Relaxed structures: Sc4N3F3

A uniaxial stress strained Sc4N3F3 along [100]. Positive strain is tensile. Indices refer to the conventional cell of the ordered crystal (C2). The atoms and the rest of the lattice relaxed, so that the only stress is the imposed one.

Sc4N3F3 (C2), -2% uniaxial strain along [100], relaxed in PBEsol (VASP):
{"group": "C2", "cell": {"a": 9.932, "b": 5.194, "c": 5.674, "beta": 120.21}, "sites": [["F", "2a", 0, 0.0684, 0], ["F", "4c", 0.1893, 0.423, 0.551], ["N", "2b", 0, 0.9806, 0.5], ["N", "4c", 0.1363, 0.5975, 0.9792], ["Sc", "4c", 0.0789, 0.7364, 0.2997], ["Sc", "4c", 0.1421, 0.2186, 0.8376]]}

Sc4N3F3 (C2), -1% uniaxial strain along [100], relaxed in PBEsol (VASP):
{"group": "C2", "cell": {"a": 10.034, "b": 5.149, "c": 5.665, "beta": 120.11}, "sites": [["F", "2a", 0, 0.0697, 0], ["F", "4c", 0.193, 0.4247, 0.5551], ["N", "2b", 0, 0.9821, 0.5], ["N", "4c", 0.1354, 0.5974, 0.9783], ["Sc", "4c", 0.079, 0.7359, 0.2995], ["Sc", "4c", 0.1436, 0.2161, 0.8391]]}

Sc4N3F3 (C2), +1% uniaxial strain along [100], relaxed in PBEsol (VASP):
{"group": "C2", "cell": {"a": 10.237, "b": 5.053, "c": 5.652, "beta": 119.9}, "sites": [["F", "2a", 0, 0.0724, 0], ["F", "4c", 0.1994, 0.4278, 0.5624], ["N", "2b", 0, 0.9853, 0.5], ["N", "4c", 0.134, 0.598, 0.9764], ["Sc", "4c", 0.079, 0.7346, 0.2987], ["Sc", "4c", 0.1462, 0.2107, 0.8418]]}

Sc4N3F3 (C2), +2% uniaxial strain along [100], relaxed in PBEsol (VASP):
{"group": "C2", "cell": {"a": 10.338, "b": 4.997, "c": 5.646, "beta": 119.71}, "sites": [["F", "2a", 0, 0.074, 0], ["F", "4c", 0.2026, 0.4296, 0.5662], ["N", "2b", 0, 0.9873, 0.5], ["N", "4c", 0.1333, 0.5986, 0.9754], ["Sc", "4c", 0.079, 0.7336, 0.2982], ["Sc", "4c", 0.1473, 0.2075, 0.8431]]}

Sc4N3F3 (C2), +2% uniaxial strain along [100], other dimensions held, relaxed in PBEsol (VASP):
{"group": "C2", "cell": {"a": 10.338, "b": 5.103, "c": 5.687, "beta": 120.51}, "sites": [["F", "2a", 0, 0.0694, 0], ["F", "4c", 0.1992, 0.4293, 0.5636], ["N", "2b", 0, 0.9852, 0.5], ["N", "4c", 0.1339, 0.5965, 0.9767], ["Sc", "4c", 0.0782, 0.7353, 0.2989], ["Sc", "4c", 0.1468, 0.2116, 0.8417]]}
